Crystal record: Zn2Sn2Ge2P2BiAs (P1)

This crystal was modelled from CdSnGePAs (P1) by replacing Cd by Zn, then making a 1 + 1 superlattice of As and Bi (010) planes (on the ordered crystal's own axes).

We optimised the atoms and lattice with plane-wave r2SCAN in our DFT code. We then ran BLYP (VASP) on the result. For comparison we relaxed it with PBEsol (our DFT code) and the machine-learned potential PET-MAD-S 1.6.

Computing times, on virtual CPUs of a shared AMD EPYC server
Method | k-points | One run
r2SCAN (our DFT code) | 8×5×4 | 2.3 min on 2 CPUs
r2SCAN (VASP) | 8×5×4 | not given
PBEsol (our DFT code) | 8×5×4 | 2.6 min on 1 CPU
BLYP (VASP) | 8×5×4 | not given
rSCAN (VASP) | 8×5×4 | not given
v2-sregTM (VASP) | 8×5×4 | not given
HSE06 (our DFT code) | 8×5×4 | 1.9 min on 8 CPUs
HISS (our DFT code) | 8×5×4 | 3.3 min on 6 CPUs
PET-MAD-S 1.6 | n/a | under 1 s on 1 CPU
One run is the wall time to compute the 10-atom cell from scratch, at fixed geometry with those k-points, plus any analysis of its bands, orbitals and charges, which differs between methods.

The formation energy's elemental references include orthorhombic P. The density of states is a broadened average over interpolated bands, and can be 20% or more from the value at the Fermi level itself.

The crystal is triclinic, P1 (No. 1), with a = 4.072 Å, b = 6.378 Å, c = 9.376 Å, α = 105.9°, β = 91.9°, γ = 90.3°. Its sites are P (0.775, 0.530, 0.261), (0.773, 0.038, 0.774); Ge (0.256, 0.378, 0.114), (0.251, 0.883, 0.630); Bi (0.288, 0.133, 0.437); As (0.273, 0.610, 0.937); Zn (0.955, 0.528, 0.505), (0.029, 0.995, 0.995); Sn (0.769, 0.917, 0.231), (0.762, 0.439, 0.758).

Property | Method and value
Formation energy (eV/atom) | r2SCAN gives 0.034, PBEsol gives 0.040, PET-MAD-S 1.6 gives 0.024
Volume per atom (Å³) | r2SCAN gives 23.40, PBEsol gives 22.79, PET-MAD-S 1.6 gives 23.35
Bulk modulus (GPa) | PET-MAD-S 1.6 gives 53
Density of states within 0.4 eV of E_F (states/eV per atom) | r2SCAN gives 0.11, PBEsol gives 0.18, BLYP gives 0.17

It has no band gap in r2SCAN.

At 0 K, PET-MAD-S 1.6 finds no imaginary vibration in a supercell of 80 atoms. In r2SCAN it is unstable against its elements.